Relaxed structures: Ru4Co

Films of Ru4Co were cut with (0001) or (10-11) faces. Each has the bulk's composition, and bare surfaces. Indices refer to the conventional cell of the ordered crystal (R-3m). On the cubic axes of the simpler crystal in which Co and Ru aren't told apart, (0001) is of the type {111} and (10-11) is of the type {733}. The in-plane lattice was held at the bulk's, and all atoms relaxed.

Ru4Co (R-3m), spin-polarized, relaxed in PBEsol:
{"group": "R-3m", "cell": {"a": 2.64, "c": 31.949}, "sites": [["Co", "3a", 0, 0, 0], ["Ru", "6c", 0, 0, 0.2008], ["Ru", "6c", 0, 0, 0.3977]]}

Ru4Co (R-3m), spin-polarized, relaxed in r2SCAN (doubtful):
{"group": "R-3m", "cell": {"a": 2.662, "c": 32.208}, "sites": [["Co", "3a", 0, 0, 0], ["Ru", "6c", 0, 0, 0.2008], ["Ru", "6c", 0, 0, 0.3986]]}

The (0001) surface of Ru4Co (R-3m), 10.6 Å film, spin-polarized, relaxed in PBEsol:
5
Lattice="2.6404 0 0 -1.3202 2.2867 0 0 0 21.4685" pbc="T T F"
Ru 0 0 6.588
Ru 1.32 0.762 8.66
Co 0 1.524 10.734
Ru 0 0 12.809
Ru 1.32 0.762 14.88

The (0001) surface of Ru4Co (R-3m), 10.6 Å film, spin-polarized, relaxed in r2SCAN (doubtful):
5
Lattice="2.6624 0 0 -1.3312 2.3057 0 0 0 21.4685" pbc="T T F"
Ru 0 0 6.547
Ru 1.331 0.769 8.612
Co 0 1.537 10.734
Ru 0 0 12.856
Ru 1.331 0.769 14.921

The (10-11) surface of Ru4Co (R-3m), 9.1 Å film, spin-polarized, relaxed in PBEsol:
20
Lattice="2.6404 0 0 -1.3202 10.6771 0 0 0 21.6568" pbc="T T F"
Ru 1.32 8.636 6.7
Ru 0 4.168 7.035
Co 0 10.528 7.682
Ru 1.32 6.254 7.855
Ru 0 1.895 8.248
Ru 0 8.326 8.821
Ru 1.32 4 9.214
Co 1.32 10.328 9.758
Ru 0 6.092 10.129
Ru 1.32 1.695 10.481
Ru 1.32 8.166 11.176
Ru 0 3.769 11.528
Co 0 10.21 11.899
Ru 1.32 5.861 12.442
Ru 0 1.535 12.835
Ru 0 7.966 13.408
Ru 1.32 3.607 13.802
Co 1.32 10.009 13.975
Ru 0 5.693 14.622
Ru 1.32 1.225 14.957

The (10-11) surface of Ru4Co (R-3m), 9.1 Å film, spin-polarized, relaxed in r2SCAN (doubtful):
20
Lattice="2.6624 0 0 -1.3312 10.7641 0 0 0 21.6568" pbc="T T F"
Ru 1.331 8.684 6.658
Ru 0 4.211 7.03
Co 0 10.614 7.611
Ru 1.331 6.285 7.831
Ru 0 1.92 8.254
Ru 0 8.384 8.802
Ru 1.331 4.026 9.212
Co 1.331 10.411 9.725
Ru 0 6.13 10.115
Ru 1.331 1.728 10.49
Ru 1.331 8.213 11.167
Ru 0 3.812 11.542
Co 0 10.294 11.932
Ru 1.331 5.915 12.445
Ru 0 1.558 12.855
Ru 0 8.021 13.403
Ru 1.331 3.657 13.826
Co 1.331 10.092 14.045
Ru 0 5.73 14.627
Ru 1.331 1.257 14.998
